V2CuC (R-3m)

V2CuC was built from V2RhC (R-3m) by replacing Rh by Cu.

Method
The geometry is from r2SCAN (our DFT code, 500 eV cutoff) under symmetry constraints. Values from PBEsol (our DFT code) follow a separate relaxation.

Computing times, on virtual CPUs of a shared AMD EPYC server
Method | k-points | One run
r2SCAN (our DFT code) | 14×14×14 | 51 s on 1 CPU
PBEsol (our DFT code) | 14×14×14 | 38 s on 1 CPU
mBEEF (VASP) | 14×14×14 | not given
r2SCAN+SOC (our DFT code) | 14×14×14 | 1.7 min on 1 CPU
HSE06 (our DFT code) | 11×11×11 | 37 s on 6 CPUs
HISS (our DFT code) | 11×11×11 | 37 s on 6 CPUs
RPA@r2SCAN (VASP) | n/a | not given
One run is the wall time to compute the 4-atom cell from scratch, at fixed geometry with those k-points, plus any analysis of its bands, orbitals and charges, which differs between methods. The RPA's time for a cell covers about twenty starts of its program, on the primitive cell and several k-meshes, which count as one run.

The formation energy's elemental references include diamond-cubic C. The plasma energy is the unscreened one, from the bands' slopes on the Fermi surface, which was sampled on a fine grid of its own, and not on the k-mesh. It is not the plasmon's energy, which is shifted by transitions between bands. Among metals that have been measured, Drude fits to optical data mostly come within 10% of such values for simple and noble metals. They are up to about 40% lower for transition metals and their compounds, and lower still for strongly correlated ones. The mean over directions is a root mean square. The resistivity is only the part that phonons cause in a perfect, ordered crystal, by the Boltzmann equation with harmonic phonons and no thermal expansion. In tests, half of 74 compounds measured 1.1 to 2 times r2SCAN's value, or 1.2 to 2.1 times PBEsol's, in part from their defects. A quarter measured more, carbides often several times as much, and a few about a third less than was computed. With a mean free path under about 3 nm a real metal's resistivity begins to saturate. That is left out, and may be why PBEsol puts titanium's and vanadium's about 25% high. Vanadium's is 60% high in r2SCAN, which makes its coupling too strong. The mean over directions is the inverse of the mean conductivity, and is near a polycrystal's value.

Structure
The crystal is trigonal (R-3m). Its primitive cell in JSON:
{"lattice_angstrom": [[1.4324, 2.481, 0.0], [-1.4324, 2.481, 0.0], [0.0, -1.654, 6.3745]], "species": ["C", "V", "V", "Cu"], "fractional": [[0.5, 0.5, 0.5], [0.2247, 0.2247, 0.6742], [0.7753, 0.7753, 0.3258], [0.0, 0.0, 0.0]]}

Properties
Property | r2SCAN | PBEsol
Formation energy (eV/atom) | −0.297 | −0.277
Volume per atom (Å³) | 11.33 | 11.14
Resistivity from phonons at 300 K (mean over directions), in μΩ cm | 42.5 | 30.5
Drude plasma energy (mean over directions), in eV | 4.17 | 4.14

It has no band gap in r2SCAN, and the states at the Fermi level are mainly V d. It has none in HSE06 or HISS either.

Stability
At 0 K, r2SCAN finds no imaginary vibration in a supercell of 500 atoms. The RPA's numerical error is about 5 meV per atom in a crystal with a clear gap and 15 in one without, or at times three times that, so it doesn't resolve smaller differences. In RPA@r2SCAN (VASP), at the r2SCAN geometry, this crystal's formation energy from the elements is −0.236 eV/atom.